Relaxed structures: In7GaAsSb7

One point defect at a time was put into In7GaAsSb7: As-on-In antisite (site 7 of 7); Sb vacancy (site 5 of 7); Sb vacancy (site 6 of 7). The perfect cell has 48 atoms. Its lattice was held, and the atoms relaxed.

In7GaAsSb7 (Cm), relaxed in PBEsol:
{"group": "Cm", "cell": {"a": 7.867, "b": 4.542, "c": 29.73, "beta": 95.06}, "sites": [["As", "2a", 0.3432, 0.5, 0.5296], ["Ga", "2a", 0.3756, 0, 0.1269], ["In", "2a", 0.0012, 0, 0.0039], ["In", "2a", 0.0016, 0.5, 0.5048], ["In", "2a", 0.1251, 0.5, 0.8754], ["In", "2a", 0.1253, 0, 0.3759], ["In", "2a", 0.2489, 0, 0.7469], ["In", "2a", 0.2491, 0.5, 0.2474], ["In", "2a", 0.3728, 0.5, 0.6185], ["Sb", "2a", 0.0935, 0.5, 0.7804], ["Sb", "2a", 0.0937, 0, 0.281], ["Sb", "2a", 0.2174, 0.5, 0.1521], ["Sb", "2a", 0.2174, 0, 0.6521], ["Sb", "2a", 0.3457, 0, 0.0371], ["Sb", "2a", 0.4697, 0.5, 0.9088], ["Sb", "2a", 0.4698, 0, 0.4092]]}

A neutral As-on-In antisite (site 7 of 7) in In7GaAsSb7 (Cm), 48-atom cell, spin-polarized, relaxed in PBEsol:
48
Lattice="6.8133 -3.9336 0 6.8133 3.9336 0 -2.2711 1.3112 29.6138" pbc="T T T"
Sb -0.002 0.001 2.709
Sb 4.544 0.001 2.708
Sb 9.084 -0.002 2.708
In 2.271 -1.311 3.687
In 6.813 -1.311 3.694
In 4.542 2.622 3.694
Sb 2.271 -1.311 6.502
Sb 6.813 -1.311 6.507
Sb 4.542 2.623 6.507
In 4.541 -2.622 7.488
In 2.27 1.31 7.488
In 6.814 1.312 7.488
Sb 4.543 -2.623 10.3
Sb 2.271 1.31 10.3
Sb 6.814 1.312 10.3
In 0 0 11.285
In 4.543 0 11.279
In 9.085 -0.001 11.279
As -0.002 0.001 13.93
As 4.542 0 13.922
As 9.084 0 13.922
In 2.272 -1.312 14.639
In 6.813 -1.308 14.641
In 4.539 2.621 14.641
Sb 2.283 -1.318 17.489
Sb 6.812 -1.295 17.49
Sb 4.528 2.615 17.49
In 4.56 -2.633 18.46
In 2.251 1.3 18.461
In 6.812 1.334 18.461
Sb 4.573 -2.64 21.293
Sb 2.24 1.293 21.296
Sb 6.814 1.347 21.296
As 0 0 22.277
In 4.542 -0.001 22.325
In 9.085 0 22.325
Sb 0.003 -0.002 25.099
Sb 4.543 -0.001 25.135
Sb 9.085 0 25.135
Ga 2.274 -1.313 25.874
Ga 6.814 -1.311 25.872
Ga 4.543 2.621 25.872
Sb 2.262 -1.306 28.524
Sb 6.813 -1.322 28.523
Sb 4.552 2.628 28.523
In 4.535 -2.618 29.51
In 2.278 1.315 29.508
In 6.813 1.303 29.508

A neutral As-on-In antisite (site 7 of 7) in In7GaAsSb7 (Cm), 48-atom cell, spin-polarized, relaxed in r2SCAN:
48
Lattice="6.8473 -3.9533 0 6.8473 3.9533 0 -2.2824 1.3178 29.7882" pbc="T T T"
Sb -0.001 0.001 2.726
Sb 4.566 0 2.725
Sb 9.13 -0.002 2.725
In 2.283 -1.318 3.712
In 6.848 -1.318 3.716
In 4.565 2.635 3.716
Sb 2.283 -1.318 6.543
Sb 6.847 -1.318 6.545
Sb 4.564 2.636 6.545
In 4.565 -2.635 7.532
In 2.282 1.317 7.532
In 6.848 1.318 7.532
Sb 4.565 -2.636 10.361
Sb 2.282 1.317 10.361
Sb 6.847 1.318 10.361
In 0 0 11.35
In 4.565 0 11.345
In 9.13 0 11.345
As -0.002 0.001 14.005
As 4.564 0.001 13.999
As 9.129 0.001 13.999
In 2.282 -1.318 14.725
In 6.846 -1.315 14.726
In 4.562 2.635 14.726
Sb 2.292 -1.323 17.591
Sb 6.846 -1.304 17.592
Sb 4.552 2.63 17.592
In 4.58 -2.644 18.565
In 2.264 1.309 18.567
In 6.846 1.339 18.567
Sb 4.593 -2.652 21.417
Sb 2.253 1.3 21.42
Sb 6.848 1.352 21.42
As 0 0 22.407
In 4.565 -0.001 22.456
In 9.131 0 22.456
Sb 0.003 -0.002 25.254
Sb 4.566 -0.001 25.28
Sb 9.131 -0.001 25.28
Ga 2.287 -1.321 26.032
Ga 6.849 -1.316 26.031
Ga 4.564 2.633 26.031
Sb 2.277 -1.314 28.694
Sb 6.848 -1.326 28.693
Sb 4.573 2.639 28.693
In 4.561 -2.633 29.684
In 2.288 1.32 29.684
In 6.848 1.312 29.684

A neutral Sb vacancy (site 5 of 7) in In7GaAsSb7 (Cm), 48-atom cell, relaxed in PBEsol:
47
Lattice="6.8133 -3.9336 0 6.8133 3.9336 0 -2.2711 1.3112 29.6138" pbc="T T T"
Sb 0.001 0.002 2.64
Sb 4.541 -0.002 2.64
Sb 9.089 -0.002 2.6
In 6.823 -1.303 3.659
In 4.539 2.624 3.659
In 9.082 2.61 3.659
Sb 6.815 -1.303 6.504
Sb 4.545 2.621 6.505
Sb 9.078 2.617 6.504
In 4.544 -2.621 7.53
In 2.271 1.309 7.53
In 6.811 1.312 7.563
Sb 4.541 -2.621 10.364
Sb 2.269 1.312 10.364
Sb 6.808 1.314 10.407
In -0.002 0.018 11.421
In 4.526 -0.007 11.421
In 9.095 -0.006 11.417
As -0.003 0.043 14.072
As 4.503 -0.019 14.072
As 9.116 -0.018 14.069
In 6.81 -1.245 14.877
In 4.594 2.592 14.873
In 9.025 2.592 14.877
Sb 6.808 -1.153 17.736
Sb 4.672 2.548 17.732
Sb 8.944 2.548 17.736
In 2.267 1.315 18.54
In 11.351 1.313 18.54
In 6.806 1.315 19.326
Sb 2.281 1.316 21.343
Sb 11.356 1.3 21.343
In 4.911 0.198 21.93
In 8.713 0.214 21.937
In 6.826 3.515 21.93
Sb 4.583 0.018 24.838
Sb 9.051 0.019 24.842
Sb 6.818 3.889 24.838
Ga 6.817 -1.31 25.664
Ga 4.551 2.618 25.663
Ga 9.085 2.619 25.664
Sb 2.293 -1.302 28.36
Sb 6.816 -1.335 28.36
Sb 4.526 2.632 28.361
In 6.817 1.309 29.345
In 4.545 -2.623 29.406
In 2.273 1.309 29.406

A neutral Sb vacancy (site 6 of 7) in In7GaAsSb7 (Cm), 48-atom cell, relaxed in PBEsol:
47
Lattice="6.8133 -3.9336 0 6.8133 3.9336 0 -2.2711 1.3112 29.6138" pbc="T T T"
Sb -0.013 0.007 2.572
Sb 4.553 0.007 2.571
Sb 9.084 -0.013 2.571
In 2.271 -1.311 3.568
In 6.813 -1.31 3.606
In 4.541 2.622 3.606
Sb 2.273 -1.312 6.422
Sb 6.812 -1.307 6.447
Sb 4.538 2.622 6.447
In 4.54 -2.621 7.464
In 2.267 1.304 7.464
In 6.817 1.319 7.464
Sb 4.544 -2.624 10.303
Sb 2.264 1.308 10.303
Sb 6.812 1.319 10.303
In 4.541 0.001 11.32
In 9.083 0 11.32
In -0.002 0.001 11.353
As -0.002 0.001 14.021
As 4.542 0.001 13.977
As 9.083 0 13.977
In 2.284 -1.319 14.766
In 6.813 -1.295 14.769
In 4.528 2.615 14.769
Sb 2.325 -1.343 17.634
Sb 6.812 -1.248 17.635
Sb 4.487 2.592 17.635
In 4.619 -2.667 18.679
In 2.193 1.267 18.679
In 6.813 1.401 18.679
Sb 4.8 -2.771 21.52
Sb 2.018 1.162 21.519
Sb 6.815 1.605 21.519
In 4.544 -0.001 22.125
In 9.086 -0.001 22.125
In 0 0 23.564
Sb 4.544 -0.004 24.948
Sb 9.089 0 24.948
Ga 6.818 -1.362 25.603
Ga 2.225 -1.284 25.601
Ga 4.589 2.643 25.603
Sb 2.245 -1.296 28.283
Sb 6.815 -1.342 28.285
Sb 4.569 2.637 28.285
In 4.542 -2.622 29.335
In 2.273 1.31 29.335
In 6.815 1.31 29.335

A neutral Sb vacancy (site 6 of 7) in In7GaAsSb7 (Cm), 48-atom cell, relaxed in r2SCAN:
47
Lattice="6.8473 -3.9533 0 6.8473 3.9533 0 -2.2824 1.3178 29.7882" pbc="T T T"
Sb -0.009 0.005 2.612
Sb 4.575 0.005 2.611
Sb 9.13 -0.011 2.611
In 2.284 -1.318 3.613
In 6.848 -1.317 3.642
In 4.565 2.635 3.642
Sb 2.284 -1.319 6.476
Sb 6.847 -1.315 6.494
Sb 4.563 2.635 6.494
In 4.564 -2.635 7.511
In 2.28 1.312 7.511
In 6.851 1.323 7.511
Sb 4.567 -2.637 10.361
Sb 2.276 1.315 10.361
Sb 6.846 1.324 10.361
In -0.002 0.001 11.405
In 4.564 0.001 11.377
In 9.128 0 11.377
As 4.564 0.001 14.042
As 9.129 0 14.042
As -0.002 0.001 14.078
In 2.293 -1.324 14.836
In 6.847 -1.304 14.838
In 4.553 2.629 14.838
Sb 2.328 -1.344 17.711
Sb 6.846 -1.264 17.712
Sb 4.518 2.609 17.712
In 4.631 -2.674 18.755
In 2.215 1.28 18.755
In 6.847 1.395 18.755
Sb 4.776 -2.757 21.604
Sb 2.074 1.197 21.604
Sb 6.847 1.559 21.604
In 4.565 -0.001 22.267
In 9.131 0 22.267
In 0.002 -0.001 23.524
Sb 4.566 -0.003 25.106
Sb 9.133 0 25.106
Ga 2.293 -1.324 25.814
Ga 6.851 -1.299 25.818
Ga 4.551 2.624 25.818
Sb 6.849 -1.354 28.499
Sb 2.253 -1.301 28.496
Sb 4.597 2.652 28.499
In 4.557 -2.631 29.539
In 2.292 1.321 29.539
In 6.849 1.308 29.539
